Crystal record: In4GaBi5 (R3m)

In4GaBi5 was built from In4GaSb5 (R3m; itself made from InSb by substitution) by replacing Sb by Bi.

We optimised the atoms and lattice with plane-wave PBE in our DFT code, keeping the symmetry. For comparison we relaxed it with the machine-learned potential PET-MAD-S 1.6.

Computing times, on virtual CPUs of a shared Intel Xeon (Granite Rapids) server
Method | k-points | One run
PBE (our DFT code) | 7×7×7 | 3.8 min on 2 CPUs
rSCAN (VASP) | 7×7×7 | not given
HSE06 (our DFT code) | 4×4×4 | 3.4 min on 8 CPUs
PET-MAD-S 1.6 | n/a | under 1 s on 1 CPU
One run is the wall time to compute the 10-atom cell from scratch, at fixed geometry with those k-points, plus any analysis of its bands, orbitals and charges, which differs between methods.

The density of states is a broadened average over interpolated bands, and can be 20% or more from the value at the Fermi level itself. The orbitals' densities at the program's own Fermi level add up to more than the PBE density of states. Two such values in three are over 10% too low, and some by half.

Property | Method and value
Formation energy (eV/atom) | PBE gives 0.017, PET-MAD-S 1.6 gives −0.072
Volume per atom (Å³) | PBE gives 38.90, PET-MAD-S 1.6 gives 37.12
Bulk modulus (GPa) | PET-MAD-S 1.6 gives 35
Density of states at E_F (states/eV per atom) | PBE gives 0.13

It has no band gap in PBE.

At 0 K, PET-MAD-S 1.6 finds no imaginary vibration in a supercell of 40 atoms.

The crystal is trigonal (R3m). Its primitive cell in extended XYZ format, in Å:
10
Lattice="-2.3958 4.1496 0 2.3958 4.1496 0 -2.3958 -1.3832 -19.5631" pbc="T T T"
Ga -2.396 4.15 -11.755
In 0 2.766 -19.519
In -2.396 1.383 -15.531
In 0 2.766 -7.933
In 0 5.533 -3.944
Bi 0 2.766 -16.56
Bi -2.396 1.383 -12.561
Bi -2.396 4.15 -8.953
Bi 0 2.766 -4.968
Bi 0 5.533 -0.982